Relaxed structures: Gd2BiO2

Films of Gd2BiO2 with (101) faces were cut to different thicknesses. Each has the bulk's composition, and bare surfaces. Indices refer to the conventional cell of the ordered crystal (I4/mmm). The in-plane lattice was held at the bulk's, and all atoms relaxed.

The (101) surface of Gd2BiO2 (I4/mmm), 3.7 Å film, spin-polarized, relaxed in PBEsol (VASP):
5
Lattice="3.8726 0 0 -1.9363 7.0176 0 0 0 15.488" pbc="T T F"
O 0 2.372 6.721
Gd 1.936 1.359 6.95
Bi 1.936 5.949 7.744
Gd 0 3.521 8.538
O 1.936 2.508 8.767

The (101) surface of Gd2BiO2 (I4/mmm), 7.4 Å film, spin-polarized, relaxed in PBEsol (VASP):
10
Lattice="3.8726 0 0 -1.9363 7.0176 0 0 0 19.2104" pbc="T T F"
Gd 1.936 1.13 6.74
O 0 2.139 6.652
Bi 1.936 5.754 7.99
O 1.936 2.023 8.668
Gd 0 3.161 8.705
Gd 1.936 0.651 10.505
O 0 1.789 10.542
Bi 1.936 5.075 11.22
Gd 0 2.681 12.47
O 1.936 1.673 12.558

The (101) surface of Gd2BiO2 (I4/mmm), 11.2 Å film, spin-polarized, relaxed in PBEsol (VASP):
15
Lattice="3.8726 0 0 -1.9363 7.0176 0 0 0 22.9328" pbc="T T F"
O 0 1.75 6.547
Gd 1.936 0.731 6.687
Bi 1.936 5.505 8.178
O 1.936 1.766 8.539
Gd 0 2.858 8.581
Gd 1.936 0.4 10.367
O 0 1.593 10.462
Bi 1.936 4.88 11.466
O 1.936 1.15 12.471
Gd 0 2.343 12.566
O 0 0.977 14.394
Gd 0 6.903 14.352
Bi 1.936 4.256 14.755
Gd 0 2.012 16.245
O 1.936 0.994 16.386
